Relaxed structures: GaAlSb2

Biaxial strain was applied to GaAlSb2 in the (0001) plane. Positive strain is tensile. Indices refer to the conventional cell of the ordered crystal (R3m). On the cubic axes of the simpler crystal in which Al and Ga aren't told apart, (0001) is of the type {111}. The atoms and the rest of the lattice relaxed, so that the only stress is the imposed one.

GaAlSb2 (R3m), relaxed in MS0 (VASP):
{"group": "R3m", "cell": {"a": 4.354, "c": 21.362}, "sites": [["Al", "3a", 0, 0, 0.4998], ["Ga", "3a", 0, 0, 0.0003], ["Sb", "3a", 0, 0, 0.1244], ["Sb", "3a", 0, 0, 0.6255]]}

GaAlSb2 (R3m), -1.2% biaxial strain in the (0001) plane, relaxed in r2SCAN (VASP):
{"group": "R3m", "cell": {"a": 4.305, "c": 21.455}, "sites": [["Al", "3a", 0, 0, 0.4998], ["Ga", "3a", 0, 0, 0.9995], ["Sb", "3a", 0, 0, 0.375], ["Sb", "3a", 0, 0, 0.8758]]}

GaAlSb2 (R3m), -1.2% biaxial strain in the (0001) plane, relaxed in WC (GPAW):
{"group": "R3m", "cell": {"a": 4.285, "c": 21.367}, "sites": [["Al", "3a", 0, 0, 0.4997], ["Ga", "3a", 0, 0, 0.9995], ["Sb", "3a", 0, 0, 0.3751], ["Sb", "3a", 0, 0, 0.8758]]}

GaAlSb2 (R3m), -1.2% biaxial strain in the (0001) plane, relaxed in MS0 (VASP):
{"group": "R3m", "cell": {"a": 4.302, "c": 21.486}, "sites": [["Al", "3a", 0, 0, 0.5002], ["Ga", "3a", 0, 0, 0.0007], ["Sb", "3a", 0, 0, 0.1239], ["Sb", "3a", 0, 0, 0.6251]]}

GaAlSb2 (R3m), +1.2% biaxial strain in the (0001) plane, relaxed in r2SCAN (VASP):
{"group": "R3m", "cell": {"a": 4.409, "c": 21.208}, "sites": [["Al", "3a", 0, 0, 0.4994], ["Ga", "3a", 0, 0, 0.9996], ["Sb", "3a", 0, 0, 0.1253], ["Sb", "3a", 0, 0, 0.6256]]}

GaAlSb2 (R3m), +1.2% biaxial strain in the (0001) plane, relaxed in WC (GPAW):
{"group": "R3m", "cell": {"a": 4.389, "c": 21.09}, "sites": [["Al", "3a", 0, 0, 0.4993], ["Ga", "3a", 0, 0, 0.9996], ["Sb", "3a", 0, 0, 0.1254], ["Sb", "3a", 0, 0, 0.6257]]}

GaAlSb2 (R3m), +1.2% biaxial strain in the (0001) plane, relaxed in MS0 (VASP):
{"group": "R3m", "cell": {"a": 4.406, "c": 21.249}, "sites": [["Al", "3a", 0, 0, 0.5007], ["Ga", "3a", 0, 0, 0.0001], ["Sb", "3a", 0, 0, 0.3742], ["Sb", "3a", 0, 0, 0.8751]]}

GaAlSb2 (R3m), +2.4% biaxial strain in the (0001) plane, relaxed in r2SCAN (VASP):
{"group": "R3m", "cell": {"a": 4.462, "c": 21.096}, "sites": [["Al", "3a", 0, 0, 0.4989], ["Ga", "3a", 0, 0, 0.9993], ["Sb", "3a", 0, 0, 0.1257], ["Sb", "3a", 0, 0, 0.6259]]}

GaAlSb2 (R3m), +2.4% biaxial strain in the (0001) plane, relaxed in WC (GPAW):
{"group": "R3m", "cell": {"a": 4.441, "c": 20.952}, "sites": [["Al", "3a", 0, 0, 0.5012], ["Ga", "3a", 0, 0, 0.0009], ["Sb", "3a", 0, 0, 0.3739], ["Sb", "3a", 0, 0, 0.8741]]}

GaAlSb2 (R3m), +2.4% biaxial strain in the (0001) plane, relaxed in MS0 (VASP):
{"group": "R3m", "cell": {"a": 4.458, "c": 21.089}, "sites": [["Al", "3a", 0, 0, 0.5011], ["Ga", "3a", 0, 0, 0.0006], ["Sb", "3a", 0, 0, 0.3738], ["Sb", "3a", 0, 0, 0.8745]]}

GaAlSb2 (R3m), +2.4% biaxial strain in the (0001) plane, other dimensions held, relaxed in r2SCAN (VASP):
{"group": "R3m", "cell": {"a": 4.462, "c": 21.327}, "sites": [["Al", "3a", 0, 0, 0.4992], ["Ga", "3a", 0, 0, 0.9996], ["Sb", "3a", 0, 0, 0.1254], ["Sb", "3a", 0, 0, 0.6257]]}

GaAlSb2 (R3m), +2.4% biaxial strain in the (0001) plane, other dimensions held, relaxed in WC (GPAW):
{"group": "R3m", "cell": {"a": 4.441, "c": 21.227}, "sites": [["Al", "3a", 0, 0, 0.5008], ["Ga", "3a", 0, 0, 0.0006], ["Sb", "3a", 0, 0, 0.3742], ["Sb", "3a", 0, 0, 0.8745]]}

GaAlSb2 (R3m), +2.4% biaxial strain in the (0001) plane, other dimensions held, relaxed in MS0 (VASP):
{"group": "R3m", "cell": {"a": 4.458, "c": 21.36}, "sites": [["Al", "3a", 0, 0, 0.5009], ["Ga", "3a", 0, 0, 0.0001], ["Sb", "3a", 0, 0, 0.3742], ["Sb", "3a", 0, 0, 0.8749]]}
